Relaxed structures: Cd3PI3

In Cd3PI3, one P atom in 4 was replaced by Si or As. All runs used one cell of 28 atoms, in which the atoms and the lattice relaxed.

Cd3PI3 (Pm), relaxed in HSE06:
{"group": "Pm", "cell": {"a": 7.43, "b": 4.479, "c": 7.851, "beta": 90.05}, "sites": [["Cd", "1a", 0.4549, 0, 0.263], ["Cd", "1a", 0.9933, 0, 0.0061], ["Cd", "1b", 0.0325, 0.5, 0.4146], ["I", "1a", 0.6199, 0, 0.94], ["I", "1b", 0.1189, 0.5, 0.7931], ["I", "1b", 0.6251, 0.5, 0.4471], ["P", "1a", 0.1213, 0, 0.2991]]}

Cd3PI3 (Pm), relaxed in PBEsol:
{"group": "Pm", "cell": {"a": 7.274, "b": 4.416, "c": 7.657, "beta": 90.1}, "sites": [["Cd", "1a", 0.0077, 0, 0.0038], ["Cd", "1a", 0.5436, 0, 0.2613], ["Cd", "1b", 0.9718, 0.5, 0.4187], ["I", "1a", 0.3833, 0, 0.9297], ["I", "1b", 0.3779, 0.5, 0.4539], ["I", "1b", 0.869, 0.5, 0.7939], ["P", "1a", 0.8807, 0, 0.3017]]}

Si substituting for P in Cd3PI3 (Pm), 1 in 4, spin-polarized, relaxed in HSE06:
28
Lattice="-7.4806 0 -8.0128 7.5581 0 -7.9523 7.5194 -8.7708 0.0303" pbc="T T T"
Cd 0.102 0 -15.899
Cd 4.168 -4.285 -13.829
P -0.888 0 -13.619
Cd 7.307 -6.528 -12.669
Cd -0.212 -2.243 -12.699
I 2.948 -6.566 -12.357
I 2.783 -2.189 -12.368
I 6.692 -6.569 -9.714
I -0.827 -2.202 -9.745
I 6.665 -2.24 -9.572
I -4.714 0 -8.494
I 2.963 0 -8.488
I 2.883 -4.371 -8.376
I 10.402 -4.4 -8.345
Cd 0.16 0 -7.995
Cd 7.616 -4.491 -7.889
Cd 0.096 -4.28 -7.919
Cd -3.45 0 -5.948
Cd 4.118 0 -5.932
Cd 4.129 -4.486 -5.846
Si -0.934 0 -5.719
P 6.619 -4.504 -5.602
P -0.9 -4.267 -5.633
Cd 7.435 -6.629 -4.463
Cd -0.084 -2.142 -4.494
I 2.744 -6.582 -4.385
I 2.909 -2.205 -4.375
I 6.626 -6.531 -1.59

Si substituting for P in Cd3PI3 (Pm), 1 in 4, spin-polarized, relaxed in PBEsol:
28
Lattice="-7.3247 0 -7.819 7.4117 0 -7.7702 7.3682 -8.612 0.0244" pbc="T T T"
Cd 0.115 0 -15.556
Cd 4.081 -4.219 -13.522
P -0.852 0 -13.294
Cd -0.162 -2.198 -12.353
Cd 7.206 -6.414 -12.329
I 2.918 -6.443 -12.012
I 2.757 -2.148 -12.018
I 6.477 -6.462 -9.479
I -0.891 -2.15 -9.503
I 6.453 -2.206 -9.356
I -4.588 0 -8.363
I 2.942 0 -8.366
I 2.856 -4.295 -8.258
I 10.225 -4.317 -8.234
Cd 0.11 -4.214 -7.753
Cd 0.189 0 -7.796
Cd 7.478 -4.398 -7.729
Cd -3.377 0 -5.821
Cd 4.02 0 -5.801
Cd 4.037 -4.393 -5.727
Si -0.896 0 -5.553
P 6.501 -4.415 -5.464
P -0.868 -4.197 -5.489
Cd 7.302 -6.523 -4.353
Cd -0.067 -2.089 -4.378
I 2.714 -6.464 -4.223
I 2.875 -2.169 -4.218
I 6.409 -6.406 -1.562

Si substituting for P in Cd3PI3 (Pm), 1 in 4, spin-polarized, relaxed in r2SCAN:
28
Lattice="-7.42 0 -7.9325 7.5216 0 -7.8956 7.4708 -8.7354 0.0184" pbc="T T T"
Cd 0.136 0 -15.764
Cd 4.167 -4.265 -13.731
P -0.851 0 -13.492
Cd 7.286 -6.499 -12.553
Cd -0.185 -2.236 -12.571
I 2.963 -6.537 -12.238
I 2.795 -2.179 -12.239
I -0.868 -2.186 -9.653
I 6.603 -6.549 -9.635
I 6.583 -2.234 -9.492
I -4.652 0 -8.457
I 2.967 0 -8.471
I 2.89 -4.357 -8.358
I 10.361 -4.378 -8.34
Cd 0.114 -4.259 -7.852
Cd 0.181 0 -7.913
Cd 7.584 -4.477 -7.834
Cd -3.405 0 -5.9
Cd 4.103 0 -5.905
Cd 4.116 -4.47 -5.817
Si -0.904 0 -5.651
P 6.597 -4.491 -5.552
P -0.874 -4.244 -5.571
Cd 7.398 -6.617 -4.42
Cd -0.072 -2.119 -4.439
I 2.744 -6.556 -4.325
I 2.912 -2.198 -4.324
I 6.532 -6.501 -1.578

As substituting for P in Cd3PI3 (Pm), 1 in 4, relaxed in HSE06:
28
Lattice="-7.4221 0 -7.9071 7.4803 0 -7.8294 7.4512 -9.0028 0.0388" pbc="T T T"
Cd 0.093 0 -15.689
Cd 4.112 -4.49 -13.644
P -0.868 0 -13.393
Cd 7.238 -6.761 -12.45
Cd -0.213 -2.242 -12.489
I 2.857 -6.746 -12.208
I 2.814 -2.259 -12.22
I 6.619 -6.746 -9.471
I -0.832 -2.257 -9.51
I 6.604 -2.265 -9.442
I -4.616 0 -8.379
I 2.861 -4.497 -8.317
I 10.312 -4.506 -8.278
I 2.891 0 -8.341
Cd 0.106 0 -7.86
Cd 0.083 -4.491 -7.815
Cd 7.534 -4.512 -7.776
Cd 4.083 -4.513 -5.776
Cd -3.422 0 -5.827
Cd 4.076 0 -5.786
P -0.89 -4.518 -5.525
P 6.561 -4.485 -5.486
As -0.872 0 -5.487
Cd -0.195 -2.316 -4.563
Cd 7.257 -6.687 -4.525
I 2.785 -6.744 -4.351
I 2.828 -2.257 -4.34
I 6.574 -6.738 -1.574

As substituting for P in Cd3PI3 (Pm), 1 in 4, relaxed in PBEsol:
28
Lattice="-7.2562 0 -7.7028 7.3306 0 -7.6435 7.2934 -8.8772 0.0296" pbc="T T T"
Cd 4.028 -4.424 -13.324
P -0.821 0 -13.04
Cd 7.127 -6.666 -12.117
Cd -0.166 -2.211 -12.147
I 2.836 -6.652 -11.856
I 2.788 -2.226 -11.866
I -0.895 -2.225 -9.268
I 6.399 -6.653 -9.238
I 6.385 -2.234 -9.209
I 2.834 -4.434 -8.194
I 10.128 -4.443 -8.164
I -4.484 0 -8.248
I 2.863 0 -8.219
Cd -7.215 0 -7.675
Cd 0.119 0 -7.682
Cd 7.392 -4.451 -7.611
Cd 0.098 -4.426 -7.64
Cd 3.991 -4.453 -5.65
Cd -3.355 0 -5.694
Cd 3.984 0 -5.663
P -0.851 -4.455 -5.369
P 6.442 -4.422 -5.339
As -0.832 0 -5.325
Cd 7.144 -6.589 -4.385
Cd -0.149 -2.288 -4.415
I 2.751 -6.651 -4.193
I 2.799 -2.225 -4.183
I 6.348 -6.643 -1.536

As substituting for P in Cd3PI3 (Pm), 1 in 4, relaxed in r2SCAN:
28
Lattice="-7.3623 0 -7.8227 7.4401 0 -7.7647 7.4012 -8.984 0.029" pbc="T T T"
Cd 0.121 0 -15.54
Cd 4.107 -4.478 -13.534
P -0.833 0 -13.249
Cd -0.191 -2.237 -12.354
Cd 7.21 -6.747 -12.325
I 2.868 -6.732 -12.078
I 2.823 -2.254 -12.086
I 6.528 -6.733 -9.38
I -0.873 -2.251 -9.409
I 6.517 -2.26 -9.351
I 2.866 -4.488 -8.293
I 10.267 -4.496 -8.264
I -4.558 0 -8.344
I 2.892 0 -8.317
Cd 0.118 0 -7.782
Cd 0.099 -4.479 -7.741
Cd 7.501 -4.505 -7.712
Cd -3.384 0 -5.78
Cd 4.061 0 -5.753
Cd 4.068 -4.506 -5.74
P -0.865 -4.508 -5.456
P 6.536 -4.476 -5.427
As -0.846 0 -5.414
Cd 7.223 -6.672 -4.472
Cd -0.178 -2.312 -4.501
I 2.784 -6.73 -4.292
I 2.829 -2.252 -4.284
I 6.478 -6.724 -1.557
